TiNiSnS3 (P21/m)

The starting structure is a calculated one from the Alexandria database (agm002312906).

How was it computed?
Our DFT code relaxed the cell in r2SCAN+rVV10, with our DFT code's soft PAW datasets, plane waves to 500 eV, Gaussian smearing of 0.02 eV. A copy was also relaxed with rVV10 (our DFT code) and vdW-DF2 (VASP).

Computing times, on virtual CPUs of a shared AMD EPYC server
Method | k-points | One run
r2SCAN+rVV10 (our DFT code) | 4×7×3 | 72 s on 1 CPU
r2SCAN+rVV10 (VASP) | 4×7×3 | not given
rVV10 (our DFT code) | 4×7×3 | 41 s on 1 CPU
vdW-DF2 (VASP) | 4×7×3 | not given
r2SCAN (our DFT code) | 4×7×3 | 38 s on 1 CPU
HSE06 (our DFT code) | 3×5×2 | 63 s on 2 CPUs
One run is the wall time to compute the 12-atom cell from scratch, at fixed geometry with those k-points, plus any analysis of its bands, orbitals and charges, which differs between methods. Semilocal runs correct the energies, forces and stresses of HSE06 (our DFT code) for a coarse k-mesh, and a single run's time leaves them out.

The properties listed below are for a state with no moment on Ni. The formation energy's elemental references include the S8 molecule. vdW-DF2 is the second nonlocal van der Waals functional, made for molecules.

What does the calculation predict?
Property | Method and value
Formation energy (eV/atom) | r2SCAN+rVV10 gives −0.964, rVV10 gives −0.897, vdW-DF2 gives −0.887
Volume per atom (Å³) | r2SCAN+rVV10 gives 18.54, rVV10 gives 19.27, vdW-DF2 gives 21.36
Bulk modulus (GPa) | rVV10 gives 45
Shear modulus (GPa) | rVV10 gives 23
Highest TO phonon at Γ (cm⁻¹) | rVV10 gives 346

It has no band gap in r2SCAN+rVV10. It has none in HSE06 either.

What is known of its stability?
At 0 K, rVV10 finds no imaginary vibration at the zone centre.

Where are the atoms?
The crystal is monoclinic (P21/m). Its primitive cell in extended XYZ format, in Å:
12
Lattice="7.199 0 -0.3535 0 3.4896 0 -3.1394 0 9.0102" pbc="T T T"
S -0.691 2.617 2.996
S 4.751 0.872 5.661
S 2.806 2.617 3.273
S 1.254 0.872 5.384
S 2.548 2.617 8.1
S 1.512 0.872 0.556
Ti 3.129 2.617 5.818
Ti 0.93 0.872 2.839
Ni 0.185 2.617 0.967
Ni 3.875 0.872 7.69
Sn -0.029 2.617 7.032
Sn 4.088 0.872 1.624

Sn has 3 S at 2.72 to 2.79 Å.